Relaxed structures: V2NbC3

The amount of W in V2NbC3 was varied, by putting it in place of one V atom in cells of 24 and 12 atoms. In each cell the atoms and the lattice relaxed.

W substituting for V in V2NbC3 (P-3m1), 12.5% W, relaxed in PBE:
{"group": "P3m1", "cell": {"a": 6.094, "c": 7.399}, "sites": [["C", "1a", 0, 0, 0.1832], ["C", "1b", "1/3", "2/3", 0.5003], ["C", "1c", "2/3", "1/3", 0.8182], ["C", "3d", 0.1676, 0.3352, 0.8217], ["C", "3d", 0.3381, 0.1691, 0.4972], ["C", "3d", 0.5001, 0.0002, 0.1807], ["Nb", "1b", "1/3", "2/3", 0.9985], ["Nb", "3d", 0.3351, 0.1676, 0.0033], ["V", "1c", "2/3", "1/3", 0.3475], ["V", "3d", 0.0084, 0.5042, 0.66], ["V", "3d", 0.1735, 0.347, 0.3367], ["W", "1a", 0, 0, 0.6538]]}

W substituting for V in V2NbC3 (P-3m1), 25% W, relaxed in PBE:
12
Lattice="3.0584 0 0 -1.5292 2.6486 0 0 0 14.8584" pbc="T T T"
C 0 1.766 1.294
V 1.529 0.883 2.423
C 0 0 3.641
W 0 1.766 4.927
C 1.529 0.883 6.168
Nb 0 0 7.498
C 0 1.766 8.823
V 1.529 0.883 10.015
C 0 0 11.162
V 0 1.766 12.296
C 1.529 0.883 13.497
Nb 0 0 14.837
